Relaxed structures: In4BSb5

One point defect at a time was put into In4BSb5: Sb vacancy (next to 1 B); Sb vacancy (next to 4 In); O interstitial. The perfect cell has 30 atoms. Its lattice was held, and the atoms relaxed.

In4BSb5 (Cm), relaxed in r2SCAN:
{"group": "Cm", "cell": {"a": 7.72, "b": 22.318, "c": 4.426, "beta": 124.98}, "sites": [["B", "2a", 0.4803, 0.5, 0.9808], ["In", "4b", 0.0075, 0.1918, 0.0077], ["In", "4b", 0.4941, 0.09, 0.9939], ["Sb", "2a", 0.1748, 0, 0.6745], ["Sb", "4b", 0.2705, 0.4164, 0.7703], ["Sb", "4b", 0.2754, 0.2, 0.7756]]}

In4BSb5 (Cm), relaxed in PBEsol:
{"group": "Cm", "cell": {"a": 7.666, "b": 22.178, "c": 4.387, "beta": 124.91}, "sites": [["B", "2a", 0.0171, 0, 0.0166], ["In", "4b", 0.0069, 0.4107, 0.0073], ["In", "4b", 0.4931, 0.3086, 0.9928], ["Sb", "2a", 0.3292, 0.5, 0.3293], ["Sb", "4b", 0.2228, 0.3, 0.2226], ["Sb", "4b", 0.229, 0.0831, 0.2293]]}

A neutral Sb vacancy (next to 1 B) in In4BSb5 (Cm), 30-atom cell, relaxed in r2SCAN (doubtful: the result may have an error that comes from the set-up or the analysis):
29
Lattice="-4.426 0 -6.3247 -8.8521 0 6.3247 -2.213 11.1592 -3.1624" pbc="T T T"
B -6.545 10.702 -9.259
In -8.838 9.166 -6.243
Sb -6.333 4.325 -4.676
Sb -11.192 9.443 -4.675
Sb -6.542 9.235 -4.521
B -5.808 11.109 -3.602
In -11.115 6.94 -3.314
In -6.48 6.721 -3.087
In -2.209 6.808 -3.071
In -6.692 2.01 -3.037
Sb -9.259 1.909 -1.561
Sb -8.867 6.804 -1.611
Sb -13.207 6.646 -1.452
Sb -4.209 1.853 -1.437
Sb -4.36 6.648 -1.254
In -13.081 3.929 -0.387
In -8.903 9.335 -0.261
B -9.196 0.096 -0.077
In -8.873 4.381 -0.108
In -13.217 9.082 -0.032
In -4.343 4.186 0.283
Sb -1.922 0.007 1.137
Sb -11.188 0.048 1.175
Sb -7.293 0.406 1.22
Sb -11.1 4.491 1.61
Sb -6.745 4.42 1.73
Sb -10.984 9.248 1.711
In -10.685 2.159 3.188
In -7.607 2.27 3.529

A neutral Sb vacancy (next to 1 B) in In4BSb5 (Cm), 30-atom cell, relaxed in PBEsol (doubtful: the result may have an error that comes from the set-up or the analysis):
29
Lattice="-4.387 0 -6.2868 -8.7739 0 6.2868 -2.1935 11.0891 -3.1434" pbc="T T T"
B -6.472 10.682 -9.216
In -8.756 9.125 -6.199
Sb -6.252 4.288 -4.641
Sb -11.108 9.395 -4.649
Sb -6.481 9.174 -4.481
B -5.755 11.036 -3.564
In -11.036 6.897 -3.302
In -6.406 6.674 -3.064
In -2.174 6.787 -3.057
In -6.64 1.985 -3.012
Sb -9.197 1.895 -1.556
Sb -8.796 6.758 -1.608
Sb -4.182 1.836 -1.413
Sb -13.084 6.573 -1.409
Sb -4.306 6.608 -1.227
In -12.989 3.82 -0.417
In -8.818 9.296 -0.299
B -9.125 0.103 -0.08
In -8.817 4.351 -0.101
In -13.092 9.034 -0.036
In -4.303 4.155 0.3
Sb -1.897 0.016 1.128
Sb -7.204 0.424 1.147
Sb -11.078 0.08 1.174
Sb -11.044 4.464 1.602
Sb -6.703 4.372 1.736
Sb -10.862 9.221 1.696
In -10.586 2.164 3.203
In -7.542 2.192 3.493

A neutral Sb vacancy (next to 4 In) in In4BSb5 (Cm), 30-atom cell, relaxed in r2SCAN:
29
Lattice="-4.426 0 -6.3247 -8.8521 0 6.3247 -2.213 11.1592 -3.1624" pbc="T T T"
In -8.872 9.187 -6.405
In -4.463 4.343 -6.276
Sb -6.619 9.337 -4.679
Sb -6.83 4.532 -4.643
Sb -11.073 9.27 -4.625
In -10.853 6.532 -3.484
In -6.576 2.083 -3.218
In -2.311 2.1 -3.172
In -6.593 6.932 -3.114
In -2.191 6.774 -3.049
Sb -8.871 11.144 -2.139
Sb -13.075 6.626 -1.607
Sb -8.79 1.895 -1.442
Sb -8.822 6.648 -1.431
Sb -4.483 2.085 -1.304
Sb -4.446 6.655 -1.338
B -4.355 0.073 -0.206
B -8.938 0.008 -0.139
In -13.225 9.074 -0.113
In -8.887 9.127 -0.039
In -8.361 4.304 0.2
In -5.135 4.509 0.518
Sb -11.11 0.02 1.128
Sb -2.197 0.052 1.086
Sb -10.911 4.465 1.637
Sb -11.086 9.235 1.751
B -11.075 11.143 3.032
In -6.654 1.732 3.229
Sb -8.923 1.881 4.885

A neutral Sb vacancy (next to 4 In) in In4BSb5 (Cm), 30-atom cell, relaxed in PBEsol:
29
Lattice="-4.387 0 -6.2868 -8.7739 0 6.2868 -2.1935 11.0891 -3.1434" pbc="T T T"
In -8.764 9.103 -6.387
In -4.44 4.263 -6.291
Sb -6.747 4.476 -4.606
Sb -10.961 9.249 -4.618
Sb -6.553 9.251 -4.615
In -10.813 6.506 -3.496
In -6.496 2.042 -3.178
In -2.272 2.077 -3.13
In -6.523 6.85 -3.053
In -2.234 6.728 -2.978
Sb -8.792 11.084 -2.131
Sb -12.976 6.588 -1.584
Sb -8.736 1.91 -1.455
Sb -8.785 6.583 -1.424
Sb -4.427 2.042 -1.254
Sb -4.442 6.508 -1.207
B -4.37 0.038 -0.17
B -8.846 0.029 -0.145
In -13.108 9.037 -0.115
In -8.813 9.082 -0.061
In -8.344 4.264 0.25
In -5.138 4.301 0.7
Sb -10.995 0.036 1.098
Sb -2.147 0.049 1.05
Sb -10.875 4.442 1.651
Sb -10.981 9.17 1.755
In -6.507 2.148 2.915
Sb -8.728 1.862 4.751
B -8.731 0.006 6.123

A neutral O interstitial in In4BSb5 (Cm), 30-atom cell, relaxed in r2SCAN:
31
Lattice="-4.426 0 -6.3247 -8.8521 0 6.3247 -2.213 11.1592 -3.1624" pbc="T T T"
In -4.743 9.287 -6.479
In -4.521 4.319 -6.425
In -8.851 9.105 -6.426
Sb -11.185 8.827 -4.868
Sb -6.613 4.545 -4.578
Sb -6.766 9.358 -4.514
O -10.52 10.116 -3.413
In -6.571 2.116 -3.18
In -6.652 6.932 -3.065
In -11.084 6.744 -2.969
Sb -13.716 11.141 -2.276
Sb -4.373 6.669 -1.477
Sb -13.418 6.776 -1.475
Sb -4.367 1.931 -1.416
Sb -8.663 1.994 -1.298
Sb -8.827 6.775 -1.318
B -0.315 0.04 -0.103
B -7.934 0.194 -0.1
In -9.106 9.303 -0.056
B -4.304 0.087 -0.034
In -4.42 4.318 0.101
In -8.791 4.384 0.208
Sb -2.279 0.058 1.146
Sb -6.159 0.249 1.364
Sb -11.169 4.444 1.628
Sb -11.365 9.376 1.62
Sb -6.577 4.398 1.89
In -11.208 1.927 2.923
In -11.109 6.89 3.02
In -6.567 2.073 3.472
Sb -9.046 1.854 4.788

A neutral O interstitial in In4BSb5 (Cm), 30-atom cell, relaxed in PBEsol:
31
Lattice="-4.387 0 -6.2868 -8.7739 0 6.2868 -2.1935 11.0891 -3.1434" pbc="T T T"
In -4.745 9.251 -6.479
In -4.502 4.28 -6.414
In -8.805 9.046 -6.371
Sb -11.128 8.768 -4.825
Sb -6.546 4.515 -4.535
Sb -6.718 9.311 -4.483
O -10.397 10.031 -3.348
In -6.506 2.09 -3.154
In -6.569 6.899 -3.041
In -10.959 6.708 -2.927
Sb -13.585 11.051 -2.355
Sb -4.306 6.622 -1.457
Sb -13.306 6.737 -1.471
Sb -4.302 1.905 -1.415
Sb -8.573 1.979 -1.261
Sb -8.714 6.756 -1.273
B -0.337 0.031 -0.119
B -7.85 0.192 -0.076
In -9.05 9.296 -0.06
B -4.253 0.087 -0.031
In -4.375 4.276 0.103
In -8.7 4.366 0.227
Sb -2.257 0.05 1.142
Sb -6.077 0.289 1.359
Sb -11.09 4.407 1.604
Sb -11.311 9.324 1.589
Sb -6.502 4.366 1.909
In -11.114 1.878 2.845
In -11.005 6.853 2.971
In -6.506 2.058 3.496
Sb -9 1.824 4.74
